La2Cu2S5 (P42/m)

This crystal was derived from La2Cu2O5 (P42/m) by replacing O by S.

How was it computed?
We optimised the atoms and lattice with plane-wave r2SCAN in our DFT code, keeping the symmetry. For comparison we relaxed it with the hybrid HSE06 (our DFT code), PBEsol (our DFT code) and the machine-learned potential MACE-MPA-0.

Computing times, on virtual CPUs of a shared AMD EPYC server
Method | k-points | One run
r2SCAN (our DFT code) | 4×4×5 | 84 s on 1 CPU
r2SCAN (VASP) | 4×4×5 | not given
PBEsol (our DFT code) | 4×4×5 | 43 s on 1 CPU
r2SCAN (our DFT code, second run) | 4×4×5 | 1.9 min on 2 CPUs
HSE06 (our DFT code) | 4×4×5 | 67 s on 8 CPUs
MACE-MPA-0 | n/a | under 1 s on 1 CPU
PBEsol+DMFT (w2dynamics) | 6×4×4 | not given
One run is the wall time to compute the 18-atom cell from scratch, at fixed geometry with those k-points, plus any analysis of its bands, orbitals and charges, which differs between methods. DMFT's k-points and times are for primitive cells, which can have fewer atoms, and one run covers its bands and all the iterations of its loop.

The formation energy's elemental references include the S8 molecule. HSE06 tends to make a metal's bands too wide and its moments too large, so a GGA is often nearer to measurement. The density of states is a broadened average over interpolated bands, and can be 20% or more from the value at the Fermi level itself.

What does the calculation predict?
Formation energy (eV/atom): r2SCAN gives −1.438, HSE06 gives −1.340, PBEsol gives −1.258, MACE-MPA-0 gives −1.246
Volume per atom (Å³): r2SCAN gives 22.22, HSE06 gives 22.17, PBEsol gives 21.30, MACE-MPA-0 gives 22.27
Bulk modulus (GPa): PBEsol gives 74, MACE-MPA-0 gives 69
Density of states within 0.4 eV of E_F (states/eV per atom): r2SCAN gives 0.33, HSE06 gives 0.26, PBEsol gives 0.32
Shear modulus (GPa): PBEsol gives 24, MACE-MPA-0 gives 21
Debye temperature from elasticity (K): PBEsol gives 265, MACE-MPA-0 gives 250
Highest phonon at Γ (cm⁻¹): PBEsol gives 325, MACE-MPA-0 gives 312

It has no band gap in r2SCAN, and the states at the Fermi level are mainly S p and Cu d. It has none in HSE06 either. Dynamical mean-field theory (PBEsol+DMFT in w2dynamics; U = 9.4 eV and J = 0.98 eV on Cu d; a static U of 3 eV on S p; no 4f states) describes the paramagnet at 600 K. Such results depend on U and J, and some true Mott insulators stay metals. The paramagnet is a Fermi liquid. It has a mass enhancement of 1.0 and no large unscreened d moment.

What is known of its stability?
At 0 K, PBEsol finds no imaginary vibration at the zone centre.

Where are the atoms?
Tetragonal, P42/m (No. 84), with a = 7.803 Å, c = 6.569 Å
S 2e (0, 0, 1/4), 8k (0.414, 0.209, 0.259)
Cu 4j (0.592, 0.318, 0)
La 4j (0.115, 0.271, 0)